Relaxed structures: Sr4MgZn3Ge4

The Mg and Zn atoms of Sr4MgZn3Ge4 were arranged in different patterns on the sites that they share. All patterns used one cell of 24 atoms with 8 of these sites, and the atoms and the lattice relaxed.

Sr4MgZn3Ge4 (Imm2), relaxed in r2SCAN:
{"group": "Imm2", "cell": {"a": 4.41, "b": 17.876, "c": 7.661}, "sites": [["Ge", "2a", 0, 0, 0.3273], ["Ge", "2b", 0, 0.5, 0.3436], ["Ge", "4d", 0, 0.247, 0.6658], ["Mg", "2a", 0, 0, 0.6688], ["Sr", "4d", 0, 0.125, 0.006], ["Sr", "4d", 0, 0.3726, 0.9925], ["Zn", "2b", 0, 0.5, 0.6668], ["Zn", "4d", 0, 0.252, 0.3325]]}

Sr4MgZn3Ge4 (C2/m), relaxed in PBEsol:
{"group": "C2/m", "cell": {"a": 15.24, "b": 8.801, "c": 11.578, "beta": 131.14}, "sites": [["Ge", "4i", 0.0312, 0.5, 0.2382], ["Ge", "4i", 0.0454, 0, 0.2576], ["Ge", "8j", 0.2055, 0.2564, 0.7481], ["Mg", "4i", 0.2031, 0.5, 0.2402], ["Sr", "2c", 0, 0, 0.5], ["Sr", "2d", 0, 0.5, 0.5], ["Sr", "4f", 0.25, 0.25, 0.5], ["Sr", "4g", 0, 0.2382, 0], ["Sr", "4i", 0.2467, 0, 0.0021], ["Zn", "4i", 0.2113, 0, 0.2545], ["Zn", "8j", 0.0423, 0.2516, 0.7502]]}

Sr4MgZn3Ge4 (C2/c), relaxed in PBEsol:
{"group": "C2/c", "cell": {"a": 8.8, "b": 15.25, "c": 9.761, "beta": 116.76}, "sites": [["Ge", "4e", 0, 0.0419, 0.25], ["Ge", "4e", 0, 0.4624, 0.75], ["Ge", "8f", 0.2378, 0.2937, 0.2391], ["Mg", "4e", 0, 0.2915, 0.75], ["Sr", "8f", 0.1206, 0.1206, 0.0003], ["Sr", "8f", 0.1301, 0.3762, 0.4983], ["Zn", "4e", 0, 0.2095, 0.25], ["Zn", "8f", 0.2462, 0.4578, 0.2457]]}

Sr4MgZn3Ge4 (Pmm2), relaxed in r2SCAN:
{"group": "Pmm2", "cell": {"a": 4.409, "b": 8.946, "c": 7.659}, "sites": [["Ge", "1a", 0, 0, 0.1737], ["Ge", "1b", 0, 0.5, 0.8345], ["Ge", "1c", 0.5, 0, 0.6579], ["Ge", "1d", 0.5, 0.5, 0.3354], ["Mg", "1a", 0, 0, 0.8325], ["Sr", "2g", 0, 0.2504, 0.4961], ["Sr", "2h", 0.5, 0.2544, 0.0068], ["Zn", "1b", 0, 0.5, 0.168], ["Zn", "1c", 0.5, 0, 0.3341], ["Zn", "1d", 0.5, 0.5, 0.6685]]}

Sr4MgZn3Ge4 (Pmm2), relaxed in PBEsol:
{"group": "Pmm2", "cell": {"a": 4.394, "b": 8.732, "c": 7.632}, "sites": [["Ge", "1a", 0, 0, 0.1748], ["Ge", "1b", 0, 0.5, 0.8345], ["Ge", "1c", 0.5, 0, 0.6568], ["Ge", "1d", 0.5, 0.5, 0.3353], ["Mg", "1a", 0, 0, 0.8329], ["Sr", "2g", 0, 0.251, 0.4962], ["Sr", "2h", 0.5, 0.2542, 0.0068], ["Zn", "1b", 0, 0.5, 0.168], ["Zn", "1c", 0.5, 0, 0.3335], ["Zn", "1d", 0.5, 0.5, 0.6686]]}
